Trigonal CdZn4Te5 from first principles

The starting structure is a calculated one from the Alexandria database (agm006123842).

How was it computed?
The geometry is from r2SCAN (our DFT code, 500 eV cutoff) under symmetry constraints. Single-point runs followed with the hybrid HSE06 (our DFT code). Values from PBEsol (our DFT code) follow a separate relaxation.

Computing times, on virtual CPUs of a shared AMD EPYC server
Method | k-points | One run
r2SCAN (our DFT code) | 6×6×1 | 86 s on 2 CPUs
PBEsol (our DFT code) | 6×6×1 | 49 s on 2 CPUs
r2SCAN+rVV10 (our DFT code) | 6×6×1 | 57 s on 2 CPUs
HSE06 (our DFT code) | 3×3×1 | 70 s on 2 CPUs
DD-RSH-CAM (VASP) | 3×3×1 | not given
One run is the wall time to compute the 20-atom cell from scratch, at fixed geometry with those k-points, plus any analysis of its bands, orbitals and charges, which differs between methods. One run of DD-RSH-CAM (VASP) leaves out the run for its permittivity.

Spin-orbit coupling is left out of the properties listed below, though the crystal holds Te.

Where are the atoms?
The crystal is trigonal (P3m1). Its primitive cell in POSCAR format:
CdZn4Te5
1.0
-2.1842 3.7831 0
-2.1842 -3.7831 0
0 0 36.1451
Zn Cd Te
8 2 10
Direct
0 0 0.4069
0 0 0.6021
0 0 0.7973
0.3333 0.6667 0.1018
0.3333 0.6667 0.3093
0.3333 0.6667 0.5045
0.3333 0.6667 0.6997
0.3333 0.6667 0.8946
0 0 0
0 0 0.2073
0 0 0.078
0 0 0.2852
0 0 0.4803
0 0 0.6755
0 0 0.8707
0.3333 0.6667 0.175
0.3333 0.6667 0.3828
0.3333 0.6667 0.5779
0.3333 0.6667 0.7731
0.3333 0.6667 0.9678

What is known of its stability?
At 0 K, r2SCAN finds a vibration that is very soft or unstable.

What does the calculation predict?
Band gap (eV): r2SCAN gives 1.40, HSE06 gives 1.85, PBEsol gives 0.87
Formation energy (eV/atom): r2SCAN gives −0.546, PBEsol gives −0.379
Volume per atom (Å³): r2SCAN gives 29.87, PBEsol gives 29.11
Bulk modulus (GPa): PBEsol gives 48

In r2SCAN the gap is direct; the valence edge is mainly Te p; the conduction edge is mainly Zn s and Te s.

What has been measured?
A sample of this composition has been made, with a cell that fits F-43m (Katayama et al., 2003).